Relaxed structures: Ba6Ti6PO17

A second P atom was put on O sites at different distances from the first, in P-doped BaTiO3. All runs used one cell of 30 atoms, in which the atoms and the lattice relaxed.

Ba6Ti6PO17 (P1), relaxed in r2SCAN:
30
Lattice="2.8708 -4.9334 -0.0132 3.0114 5.0153 -0.0019 -0.0357 0.0172 14.4287" pbc="T T T"
Ti 5.722 0.016 0.017
O 2.763 -3.278 0.976
O 4.397 -0.733 0.956
O 1.364 -0.749 1.105
Ba 2.884 1.579 1.08
Ti 2.566 -1.78 2.225
O 1.469 -2.518 3.407
O 2.938 -0.375 3.603
Ba 5.722 -0.015 3.64
P 1.557 2.272 3.629
Ti 2.862 -1.537 5.186
O 1.263 -0.765 6
O 2.724 -3.264 6.144
O 4.163 -0.767 6.159
Ba 3.028 1.753 6.19
Ti 0.114 0.144 7.339
O 1.454 0.864 8.334
O 3.027 3.422 8.387
O 4.483 0.918 8.452
Ba 3.067 -1.499 8.712
Ti 3.196 1.869 9.557
O 4.405 2.576 10.728
O 3.03 0.332 10.784
O 1.788 2.539 10.797
Ba 0.06 0.073 10.873
Ti 2.909 1.71 12.224
Ba 2.862 -1.614 13.037
O 1.551 0.929 13.148
O 4.446 0.91 13.119
O 3.028 3.401 13.194

Ba6Ti6PO17 (P1), relaxed in PBEsol:
30
Lattice="2.8555 -4.9144 -0.0112 2.9329 4.9595 0.0061 -0.0111 0.026 14.2789" pbc="T T T"
Ti 5.634 -0.039 0.01
O 2.734 -3.277 1.004
O 4.287 -0.781 0.97
O 1.337 -0.758 1.125
Ba 2.852 1.548 1.052
Ti 2.61 -1.747 2.181
O 1.57 -2.447 3.475
O 2.973 -0.301 3.559
Ba 5.703 0.009 3.597
P 1.627 2.297 3.582
Ti 2.868 -1.499 5.085
O 1.297 -0.748 5.942
O 2.759 -3.235 6.082
O 4.183 -0.741 6.098
Ba 2.997 1.739 6.122
Ti 0.099 0.153 7.228
O 1.45 0.858 8.277
O 2.956 3.365 8.311
O 4.401 0.878 8.376
Ba 2.992 -1.519 8.606
Ti 3.07 1.81 9.432
O 4.278 2.502 10.648
Ba 0.035 0.053 10.742
O 2.934 0.26 10.695
O 1.68 2.479 10.698
Ti 2.844 1.649 12.082
Ba 2.831 -1.637 12.875
O 1.486 0.88 13.048
O 4.37 0.867 13
O 2.953 3.347 13.076

Ba3Ti3PO8 (Cm), close pair, relaxed in r2SCAN:
{"group": "Cm", "cell": {"a": 11.653, "b": 5.434, "c": 15.14, "beta": 92.8}, "sites": [["Ba", "2a", 0.0332, 0, 0.764], ["Ba", "2a", 0.1587, 0.5, 0.9187], ["Ba", "2a", 0.2305, 0.5, 0.6253], ["Ba", "2a", 0.2877, 0, 0.0767], ["Ba", "2a", 0.3215, 0, 0.4446], ["Ba", "2a", 0.4428, 0.5, 0.2606], ["O", "2a", 0.0562, 0.5, 0.7336], ["O", "2a", 0.1515, 0, 0.5705], ["O", "2a", 0.2219, 0, 0.8948], ["O", "2a", 0.2404, 0.5, 0.4547], ["O", "2a", 0.3518, 0.5, 0.0535], ["O", "2a", 0.4575, 0, 0.1932], ["O", "4b", 0.02, 0.2444, 0.4196], ["O", "4b", 0.0833, 0.2459, 0.0588], ["O", "4b", 0.3426, 0.2242, 0.7464], ["O", "4b", 0.4317, 0.2555, 0.5842], ["O", "4b", 0.4533, 0.2505, 0.9069], ["P", "4b", 0.2005, 0.2101, 0.2599], ["Ti", "2a", 0.0154, 0, 0.5162], ["Ti", "2a", 0.0887, 0.5, 0.1451], ["Ti", "2a", 0.1181, 0.5, 0.3837], ["Ti", "2a", 0.3587, 0, 0.8463], ["Ti", "2a", 0.4227, 0, 0.6692], ["Ti", "2a", 0.4801, 0.5, 0.998]]}

Ba3Ti3PO8 (Cm), close pair, relaxed in PBEsol:
{"group": "Cm", "cell": {"a": 11.522, "b": 5.397, "c": 15.022, "beta": 92.83}, "sites": [["Ba", "2a", 0.0323, 0, 0.7647], ["Ba", "2a", 0.1575, 0.5, 0.92], ["Ba", "2a", 0.2305, 0.5, 0.6247], ["Ba", "2a", 0.2875, 0, 0.0775], ["Ba", "2a", 0.3217, 0, 0.4441], ["Ba", "2a", 0.445, 0.5, 0.2613], ["O", "2a", 0.0567, 0.5, 0.734], ["O", "2a", 0.1531, 0, 0.5699], ["O", "2a", 0.22, 0, 0.8958], ["O", "2a", 0.2417, 0.5, 0.4546], ["O", "2a", 0.3496, 0.5, 0.0533], ["O", "2a", 0.457, 0, 0.1952], ["O", "4b", 0.0191, 0.2438, 0.4178], ["O", "4b", 0.0838, 0.2453, 0.0596], ["O", "4b", 0.3412, 0.2258, 0.7462], ["O", "4b", 0.4308, 0.2555, 0.5833], ["O", "4b", 0.4543, 0.2503, 0.9065], ["P", "4b", 0.203, 0.2115, 0.2599], ["Ti", "2a", 0.0152, 0, 0.5155], ["Ti", "2a", 0.0895, 0.5, 0.1463], ["Ti", "2a", 0.1185, 0.5, 0.3826], ["Ti", "2a", 0.3578, 0, 0.8464], ["Ti", "2a", 0.422, 0, 0.6691], ["Ti", "2a", 0.4799, 0.5, 0.9983]]}

Ba3Ti3PO8 (P1), middle pair, relaxed in r2SCAN:
30
Lattice="2.9005 -4.8373 -0.2037 3.4901 5.1766 0.1346 -0.1785 0.4927 14.7663" pbc="T T T"
O 4.785 -0.82 0.711
O 2.848 -3.489 0.918
O 1.363 -1 0.96
Ba 2.707 1.264 1.38
Ti 2.261 -2.156 2.185
O 3.012 -0.773 3.246
O 4.4 2.331 3.176
Ba 5.648 -0.251 3.273
P 1.212 1.699 4.232
Ti 3.089 -1.237 5.203
P 1.137 0.109 5.694
O 4.393 -0.285 5.882
Ba 3.45 2.341 6.431
O 2.652 -2.434 6.61
Ti 3 -4.028 7.645
O 3.458 4.103 8.613
O 4.804 1.556 8.71
O 1.435 1.398 8.836
Ba 3.488 -0.742 8.921
Ti 3.861 2.741 9.92
O 1.702 -1.708 10.733
O 3.656 1.176 11.123
O 2.443 3.346 11.112
Ba 0.057 0.612 11.272
Ti 3.249 2.338 12.584
O 1.867 1.562 13.401
O 4.919 1.636 13.449
Ba 2.78 -1.165 13.463
O 3.505 4.082 13.5
Ti 5.913 0.52 14.659

Ba3Ti3PO8 (P1), middle pair, relaxed in PBEsol:
30
Lattice="2.8785 -4.8145 -0.2189 3.3947 5.1105 0.1527 -0.1753 0.5414 14.6805" pbc="T T T"
O 4.706 -0.88 0.718
O 2.837 -3.501 0.908
O 1.379 -1.008 0.936
Ba 2.69 1.246 1.362
Ti 2.29 -2.146 2.167
O 3.001 -0.728 3.223
Ba 5.614 -0.274 3.228
O 4.335 2.291 3.179
P 1.219 1.738 4.206
Ti 3.061 -1.169 5.154
P 1.116 0.148 5.667
O 4.351 -0.221 5.856
Ba 3.371 2.346 6.422
O 2.641 -2.397 6.539
Ti 2.975 -3.973 7.59
O 3.365 4.081 8.574
O 4.7 1.544 8.674
O 1.446 1.438 8.785
Ba 3.388 -0.731 8.863
Ti 3.713 2.7 9.873
O 1.642 -1.689 10.684
O 3.523 1.136 11.07
O 2.307 3.32 11.062
Ba 0.023 0.631 11.204
Ti 3.144 2.32 12.52
Ba 2.737 -1.137 13.372
O 1.765 1.553 13.351
O 4.803 1.621 13.374
O 3.409 4.052 13.424
Ti 5.827 0.519 14.571

Ba3Ti3PO8 (P1), far pair, relaxed in r2SCAN:
30
Lattice="2.8036 -4.8614 -0.0193 3.6868 5.3739 -0.0552 -0.1829 -0.0519 14.8361" pbc="T T T"
O 4.885 -0.373 0.685
O 2.91 -3.206 0.907
O 1.445 -0.657 1.139
Ba 2.867 1.662 1.168
Ti 2.22 -2.021 2.129
O 4.671 2.476 2.974
P 4.089 -1.823 3.67
Ba 3.593 5.253 3.719
O 2.682 -0.758 3.835
Ti 2.533 -1.739 5.653
O 2.27 -3.548 6.051
O 0.83 -1.043 6.05
Ba 3.265 1.932 6.329
O 3.747 -0.926 6.58
Ti -0.048 0.026 7.593
O 4.931 1.26 8.541
O 3.5 3.714 8.532
P 1.615 0.995 8.683
Ba 3.646 -1.076 9.303
Ti 4.05 2.39 9.775
O 1.676 -2.225 10.824
O 3.92 0.873 11.133
O 2.68 3.061 11.166
Ba 0.092 0.095 11.312
Ti 3.506 2.065 12.52
O 2.157 1.28 13.415
O 5.214 1.425 13.434
Ba 2.877 -1.539 13.505
O 3.837 3.849 13.526
Ti 6.059 0.323 14.71

Ba3Ti3PO8 (P1), far pair, relaxed in PBEsol:
30
Lattice="2.7923 -4.8467 -0.0123 3.5634 5.295 -0.0428 -0.1364 -0.046 14.705" pbc="T T T"
O 4.75 -0.4 0.744
O 2.893 -3.173 0.895
Ba 2.831 1.663 1.131
O 1.412 -0.633 1.154
Ti 2.244 -1.979 2.126
O 4.595 2.438 3.003
P 4.136 -1.866 3.649
Ba 3.522 5.21 3.685
O 2.765 -0.738 3.776
Ti 2.572 -1.724 5.581
O 2.308 -3.523 6
O 0.875 -1.016 5.975
Ba 3.22 1.898 6.268
O 3.781 -0.92 6.527
Ti -0.021 0.022 7.511
O 4.849 1.196 8.486
O 3.425 3.642 8.46
P 1.631 0.983 8.63
Ba 3.559 -1.135 9.214
Ti 3.911 2.293 9.692
O 1.643 -2.249 10.781
O 3.793 0.769 11.049
O 2.54 2.98 11.079
Ba 0.08 0.071 11.217
Ti 3.406 1.994 12.412
O 2.066 1.207 13.316
O 5.098 1.357 13.335
Ba 2.857 -1.551 13.37
O 3.718 3.762 13.436
Ti 5.97 0.28 14.612
